Relaxed structures: Ag2CuSiS4

In Ag2CuSiS4, one Si atom in 4 was replaced by Al, In or Sb. All runs used one cell of 32 atoms, in which the atoms and the lattice relaxed.

Ag2CuSiS4 (I-4), relaxed in BEEF-vdW (VASP):
{"group": "I-4", "cell": {"a": 5.676, "c": 10.485}, "sites": [["Ag", "2a", 0, 0, 0], ["Ag", "2c", 0, 0.5, 0.25], ["Cu", "2b", 0, 0, 0.5], ["S", "8g", 0.1989, 0.2653, 0.6309], ["Si", "2d", 0, 0.5, 0.75]]}

Ag2CuSiS4 (I-4), relaxed in HSE06 (our DFT code):
{"group": "I-4", "cell": {"a": 5.591, "c": 10.436}, "sites": [["Ag", "2a", 0, 0, 0], ["Ag", "2c", 0, 0.5, 0.25], ["Cu", "2b", 0, 0, 0.5], ["S", "8g", 0.202, 0.2646, 0.6311], ["Si", "2d", 0, 0.5, 0.75]]}

Al substituting for Si in Ag2CuSiS4 (I-4), 1 in 4, relaxed in r2SCAN (our DFT code):
{"group": "I-4", "cell": {"a": 7.897, "c": 20.774}, "sites": [["Ag", "4e", 0, 0, 0.2525], ["Ag", "4f", 0, 0.5, 0.0029], ["Ag", "8g", 0.2486, 0.7491, 0.3749], ["Al", "2c", 0, 0.5, 0.25], ["Cu", "8g", 0.2442, 0.7483, 0.6244], ["S", "8g", 0.015, 0.7777, 0.5585], ["S", "8g", 0.0169, 0.2795, 0.8099], ["S", "8g", 0.0202, 0.7825, 0.061], ["S", "8g", 0.0203, 0.2708, 0.3134], ["Si", "2a", 0, 0, 0], ["Si", "2b", 0, 0, 0.5], ["Si", "2d", 0, 0.5, 0.75]]}

Al substituting for Si in Ag2CuSiS4 (I-4), 1 in 4, relaxed in PBEsol (our DFT code):
{"group": "I-4", "cell": {"a": 7.77, "c": 20.787}, "sites": [["Ag", "4e", 0, 0, 0.2516], ["Ag", "4f", 0, 0.5, 0.003], ["Ag", "8g", 0.2493, 0.7498, 0.3751], ["Al", "2c", 0, 0.5, 0.25], ["Cu", "8g", 0.2445, 0.748, 0.6242], ["S", "8g", 0.014, 0.7736, 0.559], ["S", "8g", 0.0159, 0.2756, 0.8105], ["S", "8g", 0.0185, 0.7788, 0.0617], ["S", "8g", 0.0187, 0.2672, 0.3139], ["Si", "2a", 0, 0, 0], ["Si", "2b", 0, 0, 0.5], ["Si", "2d", 0, 0.5, 0.75]]}

Al substituting for Si in Ag2CuSiS4 (I-4), 1 in 4, relaxed in BEEF-vdW (VASP):
{"group": "I-4", "cell": {"a": 8.024, "c": 21.115}, "sites": [["Ag", "4e", 0, 0, 0.2534], ["Ag", "4f", 0, 0.5, 0.0026], ["Ag", "8g", 0.2484, 0.749, 0.3748], ["Al", "2c", 0, 0.5, 0.25], ["Cu", "8g", 0.2442, 0.749, 0.6246], ["S", "8g", 0.015, 0.7806, 0.558], ["S", "8g", 0.0169, 0.2822, 0.8093], ["S", "8g", 0.02, 0.2733, 0.3129], ["S", "8g", 0.0201, 0.7849, 0.0602], ["Si", "2a", 0, 0, 0], ["Si", "2b", 0, 0, 0.5], ["Si", "2d", 0, 0.5, 0.75]]}

Al substituting for Si in Ag2CuSiS4 (I-4), 1 in 4, relaxed in HSE06 (our DFT code):
{"group": "I-4", "cell": {"a": 7.906, "c": 20.982}, "sites": [["Ag", "4e", 0, 0, 0.2535], ["Ag", "4f", 0, 0.5, 0.002], ["Ag", "8g", 0.2482, 0.7491, 0.375], ["Al", "2c", 0, 0.5, 0.25], ["Cu", "8g", 0.2444, 0.748, 0.6247], ["S", "8g", 0.014, 0.7792, 0.5582], ["S", "8g", 0.0153, 0.2797, 0.809], ["S", "8g", 0.0185, 0.7828, 0.0601], ["S", "8g", 0.0194, 0.2713, 0.3127], ["Si", "2a", 0, 0, 0], ["Si", "2b", 0, 0, 0.5], ["Si", "2d", 0, 0.5, 0.75]]}

In substituting for Si in Ag2CuSiS4 (I-4), 1 in 4, relaxed in r2SCAN (our DFT code):
{"group": "I-4", "cell": {"a": 7.913, "c": 21.058}, "sites": [["Ag", "4e", 0, 0, 0.2499], ["Ag", "4f", 0, 0.5, 0.0065], ["Ag", "8g", 0.2449, 0.7493, 0.8774], ["Cu", "8g", 0.2391, 0.7439, 0.6226], ["In", "2c", 0, 0.5, 0.25], ["S", "8g", 0.0144, 0.7749, 0.556], ["S", "8g", 0.0175, 0.2801, 0.8099], ["S", "8g", 0.019, 0.2529, 0.3198], ["S", "8g", 0.022, 0.7852, 0.0612], ["Si", "2a", 0, 0, 0], ["Si", "2b", 0, 0, 0.5], ["Si", "2d", 0, 0.5, 0.75]]}

In substituting for Si in Ag2CuSiS4 (I-4), 1 in 4, relaxed in PBEsol (our DFT code):
{"group": "I-4", "cell": {"a": 7.783, "c": 21.071}, "sites": [["Ag", "4e", 0, 0, 0.2502], ["Ag", "4f", 0, 0.5, 0.0064], ["Ag", "8g", 0.2438, 0.748, 0.8774], ["Cu", "8g", 0.24, 0.7433, 0.6223], ["In", "2c", 0, 0.5, 0.25], ["S", "8g", 0.0135, 0.7707, 0.5565], ["S", "8g", 0.0167, 0.2756, 0.8103], ["S", "8g", 0.0175, 0.2502, 0.3203], ["S", "8g", 0.0197, 0.7815, 0.062], ["Si", "2a", 0, 0, 0], ["Si", "2b", 0, 0, 0.5], ["Si", "2d", 0, 0.5, 0.75]]}

In substituting for Si in Ag2CuSiS4 (I-4), 1 in 4, relaxed in BEEF-vdW (VASP):
{"group": "I-4", "cell": {"a": 8.048, "c": 21.395}, "sites": [["Ag", "4e", 0, 0, 0.2508], ["Ag", "4f", 0, 0.5, 0.0063], ["Ag", "8g", 0.2447, 0.7494, 0.8772], ["Cu", "8g", 0.2388, 0.7442, 0.6225], ["In", "2c", 0, 0.5, 0.25], ["S", "8g", 0.0141, 0.7778, 0.5555], ["S", "8g", 0.0177, 0.2828, 0.8092], ["S", "8g", 0.019, 0.2545, 0.3197], ["S", "8g", 0.0218, 0.7876, 0.0605], ["Si", "2a", 0, 0, 0], ["Si", "2b", 0, 0, 0.5], ["Si", "2d", 0, 0.5, 0.75]]}

In substituting for Si in Ag2CuSiS4 (I-4), 1 in 4, relaxed in HSE06 (our DFT code):
{"group": "I-4", "cell": {"a": 7.899, "c": 21.409}, "sites": [["Ag", "4e", 0, 0, 0.2516], ["Ag", "4f", 0, 0.5, 0.0059], ["Ag", "8g", 0.2455, 0.7486, 0.8776], ["Cu", "8g", 0.2384, 0.7412, 0.6232], ["In", "2c", 0, 0.5, 0.25], ["S", "8g", 0.0142, 0.7766, 0.5556], ["S", "8g", 0.0153, 0.2794, 0.8087], ["S", "8g", 0.0197, 0.2542, 0.3196], ["S", "8g", 0.0202, 0.786, 0.0603], ["Si", "2a", 0, 0, 0], ["Si", "2b", 0, 0, 0.5], ["Si", "2d", 0, 0.5, 0.75]]}

Sb substituting for Si in Ag2CuSiS4 (I-4), 1 in 4, relaxed in r2SCAN (our DFT code):
{"group": "I-4", "cell": {"a": 7.957, "c": 20.877}, "sites": [["Ag", "4e", 0, 0, 0.2469], ["Ag", "4f", 0, 0.5, 0.0036], ["Ag", "8g", 0.2394, 0.7494, 0.8784], ["Cu", "8g", 0.2427, 0.7432, 0.622], ["S", "8g", 0.0159, 0.7783, 0.5577], ["S", "8g", 0.0176, 0.2598, 0.3184], ["S", "8g", 0.019, 0.282, 0.8101], ["S", "8g", 0.0209, 0.7833, 0.0601], ["Sb", "2c", 0, 0.5, 0.25], ["Si", "2a", 0, 0, 0], ["Si", "2b", 0, 0, 0.5], ["Si", "2d", 0, 0.5, 0.75]]}

Sb substituting for Si in Ag2CuSiS4 (I-4), 1 in 4, relaxed in PBEsol (our DFT code):
{"group": "I-4", "cell": {"a": 7.825, "c": 20.893}, "sites": [["Ag", "4e", 0, 0, 0.2485], ["Ag", "4f", 0, 0.5, 0.0037], ["Ag", "8g", 0.2411, 0.7496, 0.8777], ["Cu", "8g", 0.2424, 0.2573, 0.8782], ["S", "8g", 0.0139, 0.7738, 0.5581], ["S", "8g", 0.0174, 0.2772, 0.8104], ["S", "8g", 0.0177, 0.2549, 0.3195], ["S", "8g", 0.0193, 0.7796, 0.0608], ["Sb", "2c", 0, 0.5, 0.25], ["Si", "2a", 0, 0, 0], ["Si", "2b", 0, 0, 0.5], ["Si", "2d", 0, 0.5, 0.75]]}

Sb substituting for Si in Ag2CuSiS4 (I-4), 1 in 4, relaxed in BEEF-vdW (VASP):
{"group": "I-4", "cell": {"a": 8.093, "c": 21.216}, "sites": [["Ag", "4e", 0, 0, 0.2473], ["Ag", "4f", 0, 0.5, 0.0041], ["Ag", "8g", 0.2394, 0.749, 0.8783], ["Cu", "8g", 0.242, 0.2579, 0.8783], ["S", "8g", 0.0157, 0.7808, 0.5569], ["S", "8g", 0.0183, 0.2616, 0.3181], ["S", "8g", 0.0186, 0.2845, 0.8094], ["S", "8g", 0.0206, 0.7862, 0.0596], ["Sb", "2c", 0, 0.5, 0.25], ["Si", "2a", 0, 0, 0], ["Si", "2b", 0, 0, 0.5], ["Si", "2d", 0, 0.5, 0.75]]}

Sb substituting for Si in Ag2CuSiS4 (I-4), 1 in 4, relaxed in HSE06 (our DFT code):
{"group": "I-4", "cell": {"a": 7.973, "c": 21.081}, "sites": [["Ag", "4e", 0, 0, 0.2464], ["Ag", "4f", 0, 0.5, 0.0033], ["Ag", "8g", 0.2394, 0.7481, 0.8783], ["Cu", "8g", 0.2422, 0.2557, 0.8778], ["S", "8g", 0.0159, 0.7796, 0.5571], ["S", "8g", 0.0161, 0.2624, 0.3169], ["S", "8g", 0.0173, 0.2831, 0.8096], ["S", "8g", 0.0184, 0.7842, 0.0595], ["Sb", "2c", 0, 0.5, 0.25], ["Si", "2a", 0, 0, 0], ["Si", "2b", 0, 0, 0.5], ["Si", "2d", 0, 0.5, 0.75]]}
